Relaxed structures: Ta5Mo2

The amount of Zr in Ta5Mo2 was varied, by putting it in place of one Ta atom (next to 4 Mo and 10 Ta) in cells of 56, 28 and 7 atoms. In each cell the atoms and the lattice relaxed.

Ta5Mo2 (R-3m), relaxed in AM05 (VASP):
{"group": "R-3m", "cell": {"a": 4.579, "c": 19.442}, "sites": [["Mo", "6c", 0, 0, 0.2851], ["Ta", "3a", 0, 0, 0], ["Ta", "6c", 0, 0, 0.1463], ["Ta", "6c", 0, 0, 0.4252]]}

Ta5Mo2 (R-3m), relaxed in OFR2 (VASP):
{"group": "R-3m", "cell": {"a": 4.6, "c": 19.498}, "sites": [["Mo", "6c", 0, 0, 0.285], ["Ta", "3a", 0, 0, 0], ["Ta", "6c", 0, 0, 0.1466], ["Ta", "6c", 0, 0, 0.4251]]}

Ta5Mo2 (R-3m), relaxed in r2SCAN+SOC (our DFT code):
{"group": "R-3m", "cell": {"a": 4.623, "c": 19.555}, "sites": [["Mo", "6c", 0, 0, 0.2847], ["Ta", "3a", 0, 0, 0], ["Ta", "6c", 0, 0, 0.1471], ["Ta", "6c", 0, 0, 0.4251]]}

Ta5Mo2 (R-3m), relaxed in HSE06 (our DFT code):
{"group": "R-3m", "cell": {"a": 4.624, "c": 19.541}, "sites": [["Mo", "6c", 0, 0, 0.2846], ["Ta", "3a", 0, 0, 0], ["Ta", "6c", 0, 0, 0.1483], ["Ta", "6c", 0, 0, 0.4248]]}

Ta5Mo2 (R-3m), relaxed in rev-vdW-DF2 (CP2K):
{"group": "R-3m", "cell": {"a": 4.614, "c": 19.6}, "sites": [["Mo", "6c", 0, 0, 0.2849], ["Ta", "3a", 0, 0, 0], ["Ta", "6c", 0, 0, 0.1465], ["Ta", "6c", 0, 0, 0.4252]]}

Zr substituting for Ta (next to 4 Mo and 10 Ta) in Ta5Mo2 (R-3m), 2.5% Zr, relaxed in r2SCAN (our DFT code):
{"group": "R3m", "cell": {"a": 9.255, "c": 39.224}, "sites": [["Mo", "3a", 0, 0, 0.1425], ["Mo", "3a", 0, 0, 0.3576], ["Mo", "3a", 0, 0, 0.6413], ["Mo", "3a", 0, 0, 0.8578], ["Mo", "9b", 0.0001, 0.5001, 0.8577], ["Mo", "9b", 0.0001, 0.5001, 0.1426], ["Mo", "9b", 0.1669, 0.3338, 0.9755], ["Mo", "9b", 0.169, 0.338, 0.6907], ["Ta", "3a", 0, 0, 0.0739], ["Ta", "3a", 0, 0, 0.2126], ["Ta", "3a", 0, 0, 0.2873], ["Ta", "3a", 0, 0, 0.4267], ["Ta", "3a", 0, 0, 0.5002], ["Ta", "3a", 0, 0, 0.5736], ["Ta", "3a", 0, 0, 0.7883], ["Ta", "3a", 0, 0, 0.9264], ["Ta", "3a", 0, 0, 0], ["Ta", "9b", 0.0001, 0.5001, 0.5734], ["Ta", "9b", 0.0005, 0.5002, 0.9263], ["Ta", "9b", 0.0018, 0.5009, 0.9996], ["Ta", "9b", 0.0037, 0.5018, 0.0741], ["Ta", "9b", 0.1667, 0.3333, 0.121], ["Ta", "9b", 0.1667, 0.3334, 0.5459], ["Ta", "9b", 0.1667, 0.3334, 0.0458], ["Ta", "9b", 0.1668, 0.3336, 0.8334], ["Ta", "9b", 0.1668, 0.3337, 0.6207], ["Ta", "9b", 0.1669, 0.3339, 0.7598], ["Zr", "3a", 0, 0, 0.7123]]}

Zr substituting for Ta (next to 4 Mo and 10 Ta) in Ta5Mo2 (R-3m), 2.5% Zr, relaxed in PBEsol (our DFT code):
{"group": "R3m", "cell": {"a": 9.177, "c": 39.054}, "sites": [["Mo", "3a", 0, 0, 0.1415], ["Mo", "3a", 0, 0, 0.3576], ["Mo", "3a", 0, 0, 0.6426], ["Mo", "3a", 0, 0, 0.8574], ["Mo", "9b", 0.0001, 0.5, 0.6427], ["Mo", "9b", 0.0002, 0.5001, 0.3576], ["Mo", "9b", 0.1669, 0.3337, 0.4756], ["Mo", "9b", 0.1688, 0.3375, 0.1906], ["Ta", "3a", 0, 0, 0.0002], ["Ta", "3a", 0, 0, 0.0733], ["Ta", "3a", 0, 0, 0.2882], ["Ta", "3a", 0, 0, 0.4267], ["Ta", "3a", 0, 0, 0.5], ["Ta", "3a", 0, 0, 0.5736], ["Ta", "3a", 0, 0, 0.7126], ["Ta", "3a", 0, 0, 0.7873], ["Ta", "3a", 0, 0, 0.927], ["Ta", "9b", 0, 0.5, 0.7126], ["Ta", "9b", 0.0001, 0.5, 0.0731], ["Ta", "9b", 0.0004, 0.5002, 0.4266], ["Ta", "9b", 0.0016, 0.5008, 0.4997], ["Ta", "9b", 0.0034, 0.5017, 0.5737], ["Ta", "9b", 0.1667, 0.3335, 0.5459], ["Ta", "9b", 0.1667, 0.3335, 0.621], ["Ta", "9b", 0.1668, 0.3335, 0.3334], ["Ta", "9b", 0.1668, 0.3337, 0.1207], ["Ta", "9b", 0.167, 0.334, 0.2601], ["Zr", "3a", 0, 0, 0.2124]]}

Zr substituting for Ta (next to 4 Mo and 10 Ta) in Ta5Mo2 (R-3m), 2.5% Zr, relaxed in r2SCAN+SOC (our DFT code):
{"group": "R3m", "cell": {"a": 9.252, "c": 39.216}, "sites": [["Mo", "3a", 0, 0, 0.1422], ["Mo", "3a", 0, 0, 0.3588], ["Mo", "3a", 0, 0, 0.6424], ["Mo", "3a", 0, 0, 0.8575], ["Mo", "9b", 0.0004, 0.5002, 0.3579], ["Mo", "9b", 0.0047, 0.5024, 0.6426], ["Mo", "9b", 0.1667, 0.3335, 0.4756], ["Mo", "9b", 0.1667, 0.3335, 0.1907], ["Ta", "3a", 0, 0, 0], ["Ta", "3a", 0, 0, 0.0736], ["Ta", "3a", 0, 0, 0.2117], ["Ta", "3a", 0, 0, 0.4264], ["Ta", "3a", 0, 0, 0.4998], ["Ta", "3a", 0, 0, 0.5733], ["Ta", "3a", 0, 0, 0.7127], ["Ta", "3a", 0, 0, 0.7874], ["Ta", "3a", 0, 0, 0.9261], ["Ta", "9b", 0, 0.5, 0.7874], ["Ta", "9b", 0, 0.5, 0.2124], ["Ta", "9b", 0.0001, 0.5, 0.2875], ["Ta", "9b", 0.0003, 0.5001, 0.4999], ["Ta", "9b", 0.0003, 0.5002, 0.7126], ["Ta", "9b", 0.0007, 0.5003, 0.5735], ["Ta", "9b", 0.1667, 0.3334, 0.7599], ["Ta", "9b", 0.1669, 0.3338, 0.407], ["Ta", "9b", 0.1676, 0.3352, 0.3337], ["Ta", "9b", 0.1685, 0.3369, 0.2592], ["Zr", "3a", 0, 0, 0.2877]]}

Zr substituting for Ta (next to 4 Mo and 10 Ta) in Ta5Mo2 (R-3m), 5% Zr, relaxed in r2SCAN (our DFT code):
{"group": "R3m", "cell": {"a": 9.274, "c": 19.623}, "sites": [["Mo", "3a", 0, 0, 0.2155], ["Mo", "3a", 0, 0, 0.7827], ["Mo", "9b", 0.0004, 0.5002, 0.7847], ["Mo", "9b", 0.0045, 0.5023, 0.2149], ["Ta", "3a", 0, 0, 0.0763], ["Ta", "3a", 0, 0, 0.3531], ["Ta", "3a", 0, 0, 0.5003], ["Ta", "3a", 0, 0, 0.6479], ["Ta", "9b", 0.0001, 0.5, 0.3525], ["Ta", "9b", 0.0003, 0.5001, 0.0751], ["Ta", "9b", 0.1667, 0.3334, 0.2585], ["Ta", "9b", 0.1674, 0.3349, 0.8328], ["Ta", "9b", 0.1685, 0.337, 0.9813], ["Zr", "3a", 0, 0, 0.9247]]}

Zr substituting for Ta (next to 4 Mo and 10 Ta) in Ta5Mo2 (R-3m), 5% Zr, relaxed in PBEsol (our DFT code):
{"group": "R3m", "cell": {"a": 9.196, "c": 19.52}, "sites": [["Mo", "3a", 0, 0, 0.2831], ["Mo", "3a", 0, 0, 0.7152], ["Mo", "9b", 0.0003, 0.5002, 0.2849], ["Mo", "9b", 0.0041, 0.502, 0.7148], ["Ta", "3a", 0, 0, 0.0004], ["Ta", "3a", 0, 0, 0.1472], ["Ta", "3a", 0, 0, 0.5763], ["Ta", "3a", 0, 0, 0.8538], ["Ta", "9b", 0.0001, 0.5, 0.4251], ["Ta", "9b", 0.0002, 0.5001, 0.8532], ["Ta", "9b", 0.0005, 0.5003, 0.5752], ["Ta", "9b", 0.1674, 0.3348, 0.3328], ["Ta", "9b", 0.1684, 0.3367, 0.4805], ["Zr", "3a", 0, 0, 0.4246]]}

Zr substituting for Ta (next to 4 Mo and 10 Ta) in Ta5Mo2 (R-3m), 5% Zr, relaxed in r2SCAN+SOC (our DFT code):
{"group": "R3m", "cell": {"a": 9.271, "c": 19.621}, "sites": [["Mo", "3a", 0, 0, 0.2156], ["Mo", "3a", 0, 0, 0.7826], ["Mo", "9b", 0.0004, 0.5002, 0.7847], ["Mo", "9b", 0.0046, 0.5023, 0.215], ["Ta", "3a", 0, 0, 0.0763], ["Ta", "3a", 0, 0, 0.3531], ["Ta", "3a", 0, 0, 0.5003], ["Ta", "3a", 0, 0, 0.6479], ["Ta", "9b", 0.0002, 0.5001, 0.3526], ["Ta", "9b", 0.0003, 0.5002, 0.0751], ["Ta", "9b", 0.1667, 0.3334, 0.2584], ["Ta", "9b", 0.1675, 0.335, 0.8328], ["Ta", "9b", 0.1685, 0.3369, 0.9813], ["Zr", "3a", 0, 0, 0.9246]]}

Zr substituting for Ta (next to 4 Mo and 10 Ta) in Ta5Mo2 (R-3m), 20% Zr, relaxed in r2SCAN (our DFT code):
7
Lattice="4.6744 0 0 -2.3372 -4.0482 0 0 2.6988 -6.5939" pbc="T T T"
Mo 0 0 -5.654
Zr 2.337 1.349 -4.793
Ta 2.337 -1.349 -3.617
Ta 0 0 -2.912
Ta 0 -2.699 -1.778
Mo 2.337 -1.349 -1.006
Ta 0 0 -0.023

Zr substituting for Ta (next to 4 Mo and 10 Ta) in Ta5Mo2 (R-3m), 20% Zr, relaxed in PBEsol (our DFT code):
7
Lattice="4.633 0 0 -2.3165 -4.0123 0 0 2.6749 -6.5458" pbc="T T T"
Mo 0 0 -5.615
Zr 2.317 1.337 -4.753
Ta 2.317 -1.337 -3.614
Ta 0 0 -2.874
Ta 0 -2.675 -1.768
Mo 2.317 -1.337 -0.991
Ta 0 0 -0.02

Zr substituting for Ta (next to 4 Mo and 10 Ta) in Ta5Mo2 (R-3m), 20% Zr, relaxed in AM05 (VASP):
7
Lattice="4.6288 0 0 -2.3144 -4.0087 0 0 2.6725 -6.5357" pbc="T T T"
Mo 0 0 -5.606
Zr 2.314 1.336 -4.745
Ta 2.314 -1.336 -3.609
Ta 0 0 -2.869
Ta 0 -2.672 -1.766
Mo 2.314 -1.336 -0.99
Ta 0 0 -0.021

Zr substituting for Ta (next to 4 Mo and 10 Ta) in Ta5Mo2 (R-3m), 20% Zr, relaxed in OFR2 (VASP):
7
Lattice="4.6496 0 0 -2.3248 -4.0267 0 0 2.6845 -6.5624" pbc="T T T"
Mo 0 0 -5.629
Zr 2.325 1.342 -4.767
Ta 2.325 -1.342 -3.613
Ta 0 0 -2.888
Ta 0 -2.684 -1.772
Mo 2.325 -1.342 -0.997
Ta 0 0 -0.021

Zr substituting for Ta (next to 4 Mo and 10 Ta) in Ta5Mo2 (R-3m), 20% Zr, relaxed in r2SCAN+SOC (our DFT code):
7
Lattice="4.673 0 0 -2.3365 -4.0469 0 0 2.698 -6.5947" pbc="T T T"
Mo 0 0 -5.652
Zr 2.336 1.349 -4.793
Ta 2.336 -1.349 -3.619
Ta 0 0 -2.91
Ta 0 -2.698 -1.779
Mo 2.336 -1.349 -1.007
Ta 0 0 -0.024

Zr substituting for Ta (next to 4 Mo and 10 Ta) in Ta5Mo2 (R-3m), 20% Zr, relaxed in HSE06 (our DFT code):
7
Lattice="4.6705 0 0 -2.3352 -4.0447 0 0 2.6965 -6.6033" pbc="T T T"
Mo 0 0 -5.656
Zr 2.335 1.348 -4.81
Ta 2.335 -1.348 -3.591
Ta 0 0 -2.945
Ta 0 -2.696 -1.775
Mo 2.335 -1.348 -1.008
Ta 0 0 -0.023

Zr substituting for Ta (next to 4 Mo and 10 Ta) in Ta5Mo2 (R-3m), 20% Zr, relaxed in rev-vdW-DF2 (CP2K):
7
Lattice="4.6649 0 0 -2.3324 -4.0399 0 0 2.6933 -6.5987" pbc="T T T"
Mo 0 0 -5.66
Zr 2.332 1.347 -4.791
Ta 2.332 -1.347 -3.638
Ta 0 0 -2.897
Ta 0 -2.693 -1.782
Mo 2.332 -1.347 -1.004
Ta 0 0 -0.024
